Relaxed structures: NbMo2CN2

One point defect at a time was put into NbMo2CN2: Nb vacancy; C interstitial. The perfect cell has 24 atoms. Its lattice was held, and the atoms relaxed.

A neutral Nb vacancy in NbMo2CN2 (P-6m2), 24-atom cell, relaxed in PBEsol (Quantum ESPRESSO):
{"group": "P-6m2", "cell": {"a": 5.787, "c": 8.438}, "sites": [["C", "1b", 0, 0, 0.5], ["C", "3k", 0.5011, 0.0022, 0.5], ["Mo", "2i", "2/3", "1/3", 0.3284], ["Mo", "6n", 0.1685, 0.337, 0.3351], ["N", "2g", 0, 0, 0.1668], ["N", "6n", 0.0065, 0.5032, 0.1778], ["Nb", "3j", 0.1701, 0.3402, 0]]}

A neutral C interstitial in NbMo2CN2 (P-6m2), 24-atom cell, relaxed in PBEsol (Quantum ESPRESSO):
25
Lattice="5.7873 0 0 -2.8936 5.0119 0 0 0 8.4384" pbc="T T T"
Nb -1.442 2.512 0.003
Nb 1.469 2.49 0.01
Nb 2.842 5 0.042
Nb 0.074 4.979 0.066
N 1.467 0.821 1.461
N 4.359 0.835 1.471
N 0.007 3.307 1.476
N 2.9 3.321 1.463
Mo 1.452 2.473 2.841
Mo 4.342 2.497 2.825
Mo -2.882 5 2.832
Mo -0.002 4.994 2.836
C 1.455 0.81 4.22
C 4.339 0.848 4.181
C -0.012 3.303 4.184
C 2.91 3.319 4.189
Mo 1.471 2.507 5.619
Mo 4.337 2.509 5.613
Mo 0.088 4.959 5.56
Mo 2.78 4.979 5.553
N 4.305 0.802 6.989
C 2.032 0.936 6.989
N 0.737 1.042 6.955
N 0.008 3.384 7.002
N 2.919 3.375 6.999
